Relaxed structures: Ga4PAsSb2

Biaxial strain was applied to Ga4PAsSb2 in the (001) plane. Positive strain is tensile. Indices refer to the conventional cell of the ordered crystal (Cm). The atoms and the rest of the lattice relaxed, so that the only stress is the imposed one.

Ga4PAsSb2 (Cm), relaxed in PW91 (VASP):
{"group": "Cm", "cell": {"a": 13.844, "b": 4.188, "c": 7.254, "beta": 100.09}, "sites": [["As", "2a", 0.0642, 0.5, 0.1987], ["Ga", "2a", 0.0098, 0, 0.0178], ["Ga", "2a", 0.2477, 0.5, 0.2695], ["Ga", "2a", 0.2564, 0, 0.7267], ["Ga", "2a", 0.4863, 0, 0.4847], ["P", "2a", 0.3098, 0, 0.4297], ["Sb", "2a", 0.0609, 0, 0.6812], ["Sb", "2a", 0.3148, 0.5, 0.9417]]}

Ga4PAsSb2 (Cm), relaxed in optB88-vdW (SIESTA):
{"group": "Cm", "cell": {"a": 13.925, "b": 4.213, "c": 7.294, "beta": 100.11}, "sites": [["As", "2a", 0.0642, 0.5, 0.1981], ["Ga", "2a", 0.0097, 0, 0.0172], ["Ga", "2a", 0.2476, 0.5, 0.2688], ["Ga", "2a", 0.2563, 0, 0.728], ["Ga", "2a", 0.4867, 0, 0.4849], ["P", "2a", 0.3097, 0, 0.43], ["Sb", "2a", 0.061, 0, 0.681], ["Sb", "2a", 0.3148, 0.5, 0.9421]]}

Ga4PAsSb2 (Cm), -1.6% biaxial strain in the (001) plane, relaxed in PBEsol (ABINIT):
{"group": "Cm", "cell": {"a": 13.416, "b": 4.061, "c": 7.212, "beta": 99.38}, "sites": [["As", "2a", 0.064, 0.5, 0.1985], ["Ga", "2a", 0.0102, 0, 0.0177], ["Ga", "2a", 0.2481, 0.5, 0.2693], ["Ga", "2a", 0.2569, 0, 0.7263], ["Ga", "2a", 0.4871, 0, 0.4839], ["P", "2a", 0.3094, 0, 0.4296], ["Sb", "2a", 0.0604, 0, 0.6824], ["Sb", "2a", 0.3139, 0.5, 0.9423]]}

Ga4PAsSb2 (Cm), -1.6% biaxial strain in the (001) plane, relaxed in PW91 (VASP):
{"group": "Cm", "cell": {"a": 13.623, "b": 4.121, "c": 7.318, "beta": 99.4}, "sites": [["As", "2a", 0.064, 0.5, 0.1986], ["Ga", "2a", 0.01, 0, 0.0174], ["Ga", "2a", 0.2482, 0.5, 0.2695], ["Ga", "2a", 0.2568, 0, 0.726], ["Ga", "2a", 0.4869, 0, 0.4841], ["P", "2a", 0.3096, 0, 0.4302], ["Sb", "2a", 0.0604, 0, 0.6822], ["Sb", "2a", 0.314, 0.5, 0.942]]}

Ga4PAsSb2 (Cm), -1.6% biaxial strain in the (001) plane, relaxed in optB88-vdW (SIESTA):
{"group": "Cm", "cell": {"a": 13.703, "b": 4.146, "c": 7.362, "beta": 99.4}, "sites": [["As", "2a", 0.0638, 0.5, 0.198], ["Ga", "2a", 0.0098, 0, 0.0165], ["Ga", "2a", 0.2478, 0.5, 0.269], ["Ga", "2a", 0.2568, 0, 0.7272], ["Ga", "2a", 0.4875, 0, 0.4843], ["P", "2a", 0.3097, 0, 0.4304], ["Sb", "2a", 0.0606, 0, 0.682], ["Sb", "2a", 0.3139, 0.5, 0.9426]]}

Ga4PAsSb2 (Cm), -0.8% biaxial strain in the (001) plane, relaxed in PBEsol (ABINIT):
{"group": "Cm", "cell": {"a": 13.525, "b": 4.094, "c": 7.177, "beta": 99.74}, "sites": [["As", "2a", 0.0642, 0.5, 0.1985], ["Ga", "2a", 0.0101, 0, 0.0179], ["Ga", "2a", 0.2479, 0.5, 0.2694], ["Ga", "2a", 0.2566, 0, 0.7268], ["Ga", "2a", 0.4867, 0, 0.4842], ["P", "2a", 0.3095, 0, 0.4293], ["Sb", "2a", 0.0606, 0, 0.6818], ["Sb", "2a", 0.3144, 0.5, 0.9422]]}

Ga4PAsSb2 (Cm), -0.8% biaxial strain in the (001) plane, relaxed in PW91 (VASP):
{"group": "Cm", "cell": {"a": 13.733, "b": 4.154, "c": 7.286, "beta": 99.74}, "sites": [["As", "2a", 0.0641, 0.5, 0.1986], ["Ga", "2a", 0.0099, 0, 0.0176], ["Ga", "2a", 0.248, 0.5, 0.2695], ["Ga", "2a", 0.2566, 0, 0.7264], ["Ga", "2a", 0.4866, 0, 0.4844], ["P", "2a", 0.3097, 0, 0.43], ["Sb", "2a", 0.0607, 0, 0.6817], ["Sb", "2a", 0.3144, 0.5, 0.9419]]}

Ga4PAsSb2 (Cm), -0.8% biaxial strain in the (001) plane, relaxed in optB88-vdW (SIESTA):
{"group": "Cm", "cell": {"a": 13.814, "b": 4.179, "c": 7.328, "beta": 99.74}, "sites": [["As", "2a", 0.0641, 0.5, 0.1979], ["Ga", "2a", 0.0097, 0, 0.0167], ["Ga", "2a", 0.2477, 0.5, 0.2691], ["Ga", "2a", 0.2566, 0, 0.7277], ["Ga", "2a", 0.4871, 0, 0.4844], ["P", "2a", 0.3097, 0, 0.4303], ["Sb", "2a", 0.0608, 0, 0.6813], ["Sb", "2a", 0.3144, 0.5, 0.9425]]}

Ga4PAsSb2 (Cm), +0.8% biaxial strain in the (001) plane, relaxed in PBEsol (ABINIT):
{"group": "Cm", "cell": {"a": 13.743, "b": 4.16, "c": 7.109, "beta": 100.49}, "sites": [["As", "2a", 0.4356, 0, 0.8014], ["Ga", "2a", 0.0138, 0.5, 0.5151], ["Ga", "2a", 0.2437, 0.5, 0.2725], ["Ga", "2a", 0.2526, 0, 0.7306], ["Ga", "2a", 0.4901, 0.5, 0.9817], ["P", "2a", 0.1904, 0.5, 0.5712], ["Sb", "2a", 0.1849, 0, 0.0581], ["Sb", "2a", 0.4389, 0.5, 0.3194]]}

Ga4PAsSb2 (Cm), +0.8% biaxial strain in the (001) plane, relaxed in PW91 (VASP):
{"group": "Cm", "cell": {"a": 13.955, "b": 4.221, "c": 7.222, "beta": 100.44}, "sites": [["As", "2a", 0.4357, 0, 0.8013], ["Ga", "2a", 0.0139, 0.5, 0.515], ["Ga", "2a", 0.2437, 0.5, 0.2729], ["Ga", "2a", 0.2525, 0, 0.7306], ["Ga", "2a", 0.4903, 0.5, 0.982], ["P", "2a", 0.1902, 0.5, 0.5705], ["Sb", "2a", 0.1849, 0, 0.0584], ["Sb", "2a", 0.4388, 0.5, 0.3193]]}

Ga4PAsSb2 (Cm), +0.8% biaxial strain in the (001) plane, relaxed in optB88-vdW (SIESTA):
{"group": "Cm", "cell": {"a": 14.037, "b": 4.247, "c": 7.261, "beta": 100.47}, "sites": [["As", "2a", 0.4359, 0, 0.8019], ["Ga", "2a", 0.0134, 0.5, 0.5146], ["Ga", "2a", 0.2437, 0.5, 0.2717], ["Ga", "2a", 0.2528, 0, 0.7312], ["Ga", "2a", 0.4904, 0.5, 0.9828], ["P", "2a", 0.1902, 0.5, 0.5703], ["Sb", "2a", 0.1849, 0, 0.058], ["Sb", "2a", 0.4387, 0.5, 0.3195]]}

Ga4PAsSb2 (Cm), +1.6% biaxial strain in the (001) plane, relaxed in PBEsol (ABINIT):
{"group": "Cm", "cell": {"a": 13.852, "b": 4.193, "c": 7.076, "beta": 100.88}, "sites": [["As", "2a", 0.4356, 0, 0.8014], ["Ga", "2a", 0.0141, 0.5, 0.5147], ["Ga", "2a", 0.2439, 0.5, 0.2721], ["Ga", "2a", 0.2528, 0, 0.7306], ["Ga", "2a", 0.4902, 0.5, 0.9815], ["P", "2a", 0.1903, 0.5, 0.5715], ["Sb", "2a", 0.1846, 0, 0.0583], ["Sb", "2a", 0.4386, 0.5, 0.32]]}

Ga4PAsSb2 (Cm), +1.6% biaxial strain in the (001) plane, relaxed in PW91 (VASP):
{"group": "Cm", "cell": {"a": 14.066, "b": 4.255, "c": 7.191, "beta": 100.8}, "sites": [["As", "2a", 0.4356, 0, 0.8013], ["Ga", "2a", 0.0141, 0.5, 0.5147], ["Ga", "2a", 0.2439, 0.5, 0.2725], ["Ga", "2a", 0.2527, 0, 0.7306], ["Ga", "2a", 0.4903, 0.5, 0.9818], ["P", "2a", 0.1901, 0.5, 0.5706], ["Sb", "2a", 0.1846, 0, 0.0585], ["Sb", "2a", 0.4386, 0.5, 0.3199]]}

Ga4PAsSb2 (Cm), +1.6% biaxial strain in the (001) plane, relaxed in optB88-vdW (SIESTA):
{"group": "Cm", "cell": {"a": 14.148, "b": 4.281, "c": 7.23, "beta": 100.84}, "sites": [["As", "2a", 0.0642, 0.5, 0.1979], ["Ga", "2a", 0.0093, 0, 0.0173], ["Ga", "2a", 0.247, 0.5, 0.2688], ["Ga", "2a", 0.2562, 0, 0.7288], ["Ga", "2a", 0.4865, 0, 0.4857], ["P", "2a", 0.3099, 0, 0.4296], ["Sb", "2a", 0.0615, 0, 0.6801], ["Sb", "2a", 0.3154, 0.5, 0.9419]]}

Ga4PAsSb2 (Cm), +1.6% biaxial strain in the (001) plane, other dimensions held, relaxed in PBEsol (ABINIT):
{"group": "Cm", "cell": {"a": 13.852, "b": 4.193, "c": 7.146, "beta": 100.27}, "sites": [["As", "2a", 0.0644, 0.5, 0.1984], ["Ga", "2a", 0.0097, 0, 0.0183], ["Ga", "2a", 0.2474, 0.5, 0.2695], ["Ga", "2a", 0.2561, 0, 0.7278], ["Ga", "2a", 0.4862, 0, 0.4851], ["P", "2a", 0.3098, 0, 0.4292], ["Sb", "2a", 0.0612, 0, 0.6802], ["Sb", "2a", 0.3152, 0.5, 0.9415]]}

Ga4PAsSb2 (Cm), +1.6% biaxial strain in the (001) plane, other dimensions held, relaxed in PW91 (VASP):
{"group": "Cm", "cell": {"a": 14.066, "b": 4.255, "c": 7.258, "beta": 100.24}, "sites": [["As", "2a", 0.4357, 0, 0.8016], ["Ga", "2a", 0.0138, 0.5, 0.5147], ["Ga", "2a", 0.2439, 0.5, 0.2725], ["Ga", "2a", 0.2525, 0, 0.7306], ["Ga", "2a", 0.4904, 0.5, 0.9821], ["P", "2a", 0.19, 0.5, 0.57], ["Sb", "2a", 0.1848, 0, 0.0588], ["Sb", "2a", 0.4389, 0.5, 0.3198]]}

Ga4PAsSb2 (Cm), +1.6% biaxial strain in the (001) plane, other dimensions held, relaxed in optB88-vdW (SIESTA):
{"group": "Cm", "cell": {"a": 14.148, "b": 4.281, "c": 7.298, "beta": 100.26}, "sites": [["As", "2a", 0.0642, 0.5, 0.1978], ["Ga", "2a", 0.0093, 0, 0.0173], ["Ga", "2a", 0.2473, 0.5, 0.2689], ["Ga", "2a", 0.2561, 0, 0.7287], ["Ga", "2a", 0.4867, 0, 0.4855], ["P", "2a", 0.31, 0, 0.4301], ["Sb", "2a", 0.0612, 0, 0.6802], ["Sb", "2a", 0.3152, 0.5, 0.9415]]}
